Relaxed structures: NbW2MoS8

One point defect at a time was put into NbW2MoS8: S vacancy (next to 2 Mo and 1 W); S vacancy (next to 1 Mo and 2 W); Nb-on-W antisite (site 1 of 2). The perfect cell has 24 atoms. Its lattice was held, and the atoms relaxed.

NbW2MoS8 (Pmm2), relaxed in PBE+D3(BJ) (VASP):
{"group": "Pmm2", "cell": {"a": 3.191, "b": 11.963, "c": 5.532}, "sites": [["Mo", "1d", 0.5, 0.5, 0.3322], ["Nb", "1c", 0.5, 0, 0.6706], ["S", "2g", 0, 0.133, 0.838], ["S", "2g", 0, 0.3701, 0.1661], ["S", "2h", 0.5, 0.1303, 0.3291], ["S", "2h", 0.5, 0.3702, 0.6666], ["W", "1a", 0, 0, 0.1636], ["W", "1b", 0, 0.5, 0.8341]]}

A neutral S vacancy (next to 2 Mo and 1 W) in NbW2MoS8 (Pmm2), 24-atom cell, relaxed in PBE+D3(BJ) (VASP):
23
Lattice="-6.3813 0 0 3.1907 0 5.5323 0 11.9628 0" pbc="T T T"
S -4.786 1.595 0.889
S -1.595 1.595 0.889
W -4.786 5.99 0.92
W -1.595 5.988 0.902
S -4.786 10.373 0.892
S -1.595 10.373 0.889
S -3.197 4.439 1.837
S 0.007 4.439 1.837
Nb -3.191 11.961 1.816
Nb 0 11.961 1.816
S -3.162 7.53 1.873
S -0.029 7.53 1.873
S -3.19 1.562 3.706
S 0 1.562 3.706
Mo -3.212 5.975 3.72
Mo 0.021 5.975 3.72
S -3.191 10.405 3.705
S 0.001 10.405 3.705
W 1.595 -0.001 4.622
S -1.595 4.43 4.636
S -1.595 7.526 4.582
S 1.595 7.513 4.62
W -1.595 11.961 4.622

A neutral S vacancy (next to 1 Mo and 2 W) in NbW2MoS8 (Pmm2), 24-atom cell, relaxed in PBE+D3(BJ) (VASP):
23
Lattice="-6.3813 0 0 3.1907 0 5.5323 0 11.9628 0" pbc="T T T"
S -4.784 1.598 0.899
S -1.597 1.598 0.899
W -4.817 5.978 0.924
W -1.565 5.978 0.924
S -4.788 10.377 0.902
S -1.593 10.377 0.902
Nb -3.191 0.002 1.826
Nb 0 0.008 1.826
S -3.191 4.438 1.85
S -3.191 7.525 1.803
S 0 7.518 1.843
S -3.191 1.564 3.716
S 0 1.566 3.719
Mo -3.191 5.987 3.693
Mo 0 5.965 3.658
S -3.191 10.408 3.715
S 0 10.41 3.713
W -1.595 0.002 4.632
W 1.595 0.002 4.632
S -1.614 4.429 4.61
S 1.614 4.429 4.61
S -1.56 7.521 4.625
S 1.56 7.521 4.625

A neutral Nb-on-W antisite (site 1 of 2) in NbW2MoS8 (Pmm2), 24-atom cell, relaxed in PBE+D3(BJ) (VASP):
{"group": "Amm2", "cell": {"a": 11.963, "b": 6.381, "c": 11.065}, "sites": [["Mo", "4e", 0.5, 0.25, 0.0839], ["Nb", "2a", 0, 0, 0.6711], ["Nb", "4d", 0, 0.2433, 0.9144], ["S", "4c", 0.1313, 0, 0.3315], ["S", "4c", 0.1372, 0, 0.8332], ["S", "4c", 0.3701, 0, 0.1669], ["S", "4c", 0.3702, 0, 0.6668], ["S", "8f", 0.1313, 0.2475, 0.0841], ["S", "8f", 0.3703, 0.2499, 0.4167], ["W", "2a", 0, 0, 0.1666], ["W", "2b", 0.5, 0, 0.3329], ["W", "2b", 0.5, 0, 0.8329]]}
